Relaxed structures from a DFT study of H on Te's site in Sb2Te3 (R-3m)

They can include metastable forms and reference structures, such as a clean host or a free molecule. Learned potentials proposed many of the starting structures, and made any amorphous part.

A periodic cell (HSb20Te29, charge -1), relaxed in r2SCAN+rVV10:
50
Lattice="10.7161 -3.7122 0 -4.2864 2.4748 -10.3073 0 14.8487 0" pbc="T T T"
Te 0.047 2.434 -10.293
Te 4.249 2.41 -10.282
Te -2.16 6.116 -10.299
Te -4.267 9.834 -10.293
Te 4.313 9.848 -10.29
Te 0.011 9.866 -10.267
Te 2.132 13.537 -10.256
Te 2.141 6.226 -10.19
Sb 4.331 4.933 -8.353
Sb 6.545 8.668 -8.43
Sb -2.113 16.118 -8.448
Sb 2.116 1.205 -8.272
Sb 6.384 1.179 -8.286
Sb 0.027 4.887 -8.291
Sb -2.116 8.582 -8.299
Sb 2.196 8.572 -8.328
Sb 0.017 12.33 -8.253
Sb 4.257 12.278 -8.263
Te 4.335 7.391 -6.653
Te 6.463 11.108 -6.706
Te 4.268 -0.054 -6.554
Te -2.199 3.663 -6.598
Te 2.117 3.695 -6.612
Te 6.416 3.671 -6.613
Te 0.016 7.392 -6.591
Te -2.179 11.095 -6.618
Te -0.07 14.855 -6.614
Te 2.133 11.135 -6.547
Te 8.621 2.424 -3.699
Te 4.272 2.46 -3.688
Te 0.051 9.801 -3.674
Te 4.365 9.839 -3.658
Te 2.252 13.491 -3.678
Te -0.039 2.362 -3.613
Te 2.16 6.106 -3.623
Te 6.448 6.132 -3.647
Te 8.626 9.818 -3.617
H 6.406 -0.099 -3.27
Sb 6.421 1.256 -2.132
Sb 4.561 12.257 -2.109
Sb 8.482 -2.584 -1.958
Sb 2.136 1.119 -1.96
Sb 8.597 4.893 -1.992
Sb 0.095 12.272 -1.981
Sb -0.014 4.839 -1.888
Sb 4.283 4.909 -1.915
Sb 2.192 8.581 -1.946
Sb 6.48 8.601 -1.922
Te 2.27 11.126 -0.036
Te 10.662 11.086 -0.049

A periodic cell (HSb20Te29, charge +1), relaxed in HSE06:
50
Lattice="10.7161 -3.7122 0 -4.2864 2.4748 -10.3073 0 14.8487 0" pbc="T T T"
Te 4.299 2.486 -10.293
Te 2.136 13.614 -10.298
Te 2.147 6.289 -10.228
Sb 2.184 1.235 -8.366
Sb 0.026 4.945 -8.363
Sb -2.095 8.649 -8.375
Sb 2.152 8.588 -8.405
Sb 4.242 12.335 -8.365
Sb 6.42 1.265 -8.298
Sb 4.299 4.89 -8.338
Sb 6.415 8.573 -8.301
Sb 0.083 12.324 -8.344
Sb -2.05 16.109 -8.234
Te 6.441 11.119 -6.751
Te 4.283 -0.001 -6.664
Te 2.151 3.744 -6.672
Te 6.443 3.737 -6.669
Te 0.007 7.47 -6.667
Te 4.281 7.452 -6.659
Te -2.156 11.148 -6.674
Te 2.123 11.216 -6.651
Te -2.166 3.747 -6.627
Te 0 14.898 -6.645
Te 8.599 2.418 -3.69
Te 4.336 2.466 -3.672
Te 2.167 6.116 -3.702
Te 6.445 6.183 -3.68
Te 0.007 9.828 -3.73
Te 4.281 9.896 -3.669
Te 8.6 9.883 -3.665
Te 2.149 13.591 -3.69
Te 0.074 2.443 -3.633
H 6.395 -0.204 -2.995
Sb -0.023 12.277 -2.074
Sb 2.228 1.213 -1.988
Sb 6.433 1.235 -2.011
Sb 0.026 4.928 -1.979
Sb 4.303 4.934 -1.973
Sb 8.572 4.92 -2.047
Sb 2.124 8.571 -2.022
Sb 6.45 8.654 -1.982
Sb 8.803 -2.597 -1.861
Sb 4.105 12.237 -1.923
Te 0.03 7.436 -0.054
Te 8.589 7.435 -0.063
Te 2.17 11.166 -0.136
Te -0.018 14.853 -0.106
Te 4.319 0.024 -0.001
Te 2.163 3.706 -0.016
Te 4.287 7.452 -0.018

A periodic cell (HSb20Te29, charge -1), relaxed in HSE06:
50
Lattice="10.7161 -3.7122 0 -4.2864 2.4748 -10.3073 0 14.8487 0" pbc="T T T"
Te 4.247 2.491 -10.281
Te 0.003 2.56 -10.281
Te 2.07 6.116 -10.303
Te -2.17 6.222 -10.302
Te 4.26 9.911 -10.296
Te 2.151 13.662 -10.243
Sb 2.239 8.517 -8.474
Sb 6.34 1.258 -8.361
Sb 4.261 4.886 -8.416
Sb 6.496 8.692 -8.353
Sb 0.12 12.426 -8.372
Sb 4.19 12.386 -8.38
Sb -2.237 16.171 -8.401
Sb 2.09 1.246 -8.25
Sb -2.157 8.679 -8.28
Sb -0.084 5.005 -8.214
Te 6.389 3.727 -6.672
Te 4.281 7.47 -6.699
Te -2.164 11.146 -6.662
Te 2.15 11.151 -6.696
Te 6.469 11.159 -6.735
Te 4.264 0.029 -6.623
Te -2.289 3.708 -6.598
Te 2.104 3.781 -6.624
Te -0.027 7.49 -6.616
Te -0.009 14.892 -6.642
H 7.615 -2 -3.878
Te 0.089 2.475 -3.732
Te 8.652 9.759 -3.737
Te 8.48 2.439 -3.606
Te 4.266 2.482 -3.632
Te 2.118 6.193 -3.643
Te 6.389 6.237 -3.628
Te -0.028 9.892 -3.64
Te 4.31 10.039 -3.589
Te 2.163 13.634 -3.619
Sb 8.553 -2.5 -2.518
Sb 6.206 1.003 -2.125
Sb 8.47 4.921 -2.004
Sb 4.209 5.006 -1.969
Sb 2.128 8.69 -1.965
Sb 4.296 12.625 -2.011
Sb 2.082 1.277 -1.886
Sb -0.107 5.002 -1.879
Sb 6.348 8.719 -1.903
Sb 0.019 12.324 -1.936
Te 10.709 -3.707 -0.002
Te -0.014 7.426 -0.039
Te 4.269 7.48 -0.028
Te 2.202 11.182 -0.046

A periodic cell (HSb20Te29, charge +1), relaxed in DD-RSH-CAM:
50
Lattice="10.7161 -3.7122 0 -4.2864 2.4748 -10.3073 0 14.8487 0" pbc="T T T"
Te 4.3 2.487 -10.293
Te 2.134 13.614 -10.303
Te 2.147 6.28 -10.234
Sb -2.1 8.649 -8.365
Sb 2.155 8.604 -8.391
Sb 4.252 12.339 -8.361
Sb 2.181 1.236 -8.349
Sb 6.425 1.264 -8.293
Sb 4.293 4.908 -8.326
Sb 0.023 4.952 -8.346
Sb 6.42 8.582 -8.311
Sb 0.074 12.333 -8.335
Sb -2.053 16.108 -8.241
Te 6.439 11.119 -6.734
Te -2.156 11.152 -6.652
Te 4.291 -0.009 -6.635
Te -2.172 3.747 -6.599
Te 2.142 3.74 -6.64
Te 6.44 3.745 -6.644
Te 0.004 7.472 -6.639
Te 4.273 7.458 -6.632
Te 2.123 11.198 -6.631
Te 0.001 14.891 -6.618
Te 0.012 9.827 -3.756
Te 0.062 2.44 -3.656
Te 8.595 2.403 -3.718
Te 4.344 2.456 -3.698
Te 2.17 6.112 -3.729
Te 6.445 6.181 -3.708
Te 4.292 9.906 -3.695
Te 8.596 9.897 -3.686
Te 2.162 13.588 -3.716
H 6.391 -0.237 -2.99
Sb 8.569 4.916 -2.058
Sb -0.016 12.285 -2.079
Sb 2.223 1.214 -1.997
Sb 6.434 1.222 -2.019
Sb 0.026 4.93 -1.989
Sb 4.304 4.931 -1.983
Sb 2.128 8.581 -2.035
Sb 6.45 8.657 -1.995
Sb 8.787 -2.584 -1.861
Sb 4.129 12.253 -1.931
Te 0.027 7.436 -0.056
Te 8.592 7.431 -0.066
Te 2.162 11.162 -0.131
Te -0.009 14.848 -0.101
Te 4.318 0.019 -0.001
Te 2.162 3.702 -0.017
Te 4.286 7.45 -0.024

A periodic cell (HSb20Te29, charge -1), relaxed in DD-RSH-CAM:
50
Lattice="10.7161 -3.7122 0 -4.2864 2.4748 -10.3073 0 14.8487 0" pbc="T T T"
Te 4.248 2.491 -10.283
Te 0.002 2.55 -10.271
Te -2.171 6.218 -10.3
Te 4.256 9.904 -10.304
Te 2.146 13.668 -10.263
Sb 2.21 8.536 -8.454
Sb 4.26 4.904 -8.399
Sb 6.489 8.695 -8.357
Sb 0.096 12.425 -8.363
Sb 4.21 12.386 -8.365
Sb -2.217 16.167 -8.392
Sb 6.35 1.25 -8.346
Sb 2.095 1.25 -8.266
Sb -2.16 8.677 -8.288
Sb -0.071 4.992 -8.214
Te 4.28 7.468 -6.679
Te 2.139 11.13 -6.684
Te 6.456 11.171 -6.717
Te 4.256 0.024 -6.604
Te -2.286 3.716 -6.577
Te 6.384 3.735 -6.648
Te 2.099 3.774 -6.597
Te -0.037 7.485 -6.597
Te -2.163 11.156 -6.643
Te -0.024 14.898 -6.618
H 7.59 -1.999 -3.863
Te 8.643 9.773 -3.753
Te 0.08 2.48 -3.748
Te 4.283 2.468 -3.656
Te 2.118 6.194 -3.66
Te -0.028 9.89 -3.659
Te 2.169 13.629 -3.651
Te 8.474 2.418 -3.637
Te 6.391 6.234 -3.65
Te 4.323 10.048 -3.623
Sb 8.531 -2.482 -2.496
Sb 6.241 1.019 -2.113
Sb 8.47 4.92 -2.004
Sb 4.225 4.992 -1.97
Sb 2.128 8.701 -1.975
Sb 4.315 12.606 -2.026
Sb 2.095 1.261 -1.907
Sb -0.091 4.99 -1.901
Sb 6.369 8.725 -1.917
Sb 0.019 12.337 -1.942
Te 10.705 -3.706 -0.005
Te 6.349 3.644 0.001
Te -0.015 7.435 -0.035
Te 4.269 7.475 -0.024
Te 2.195 11.183 -0.039
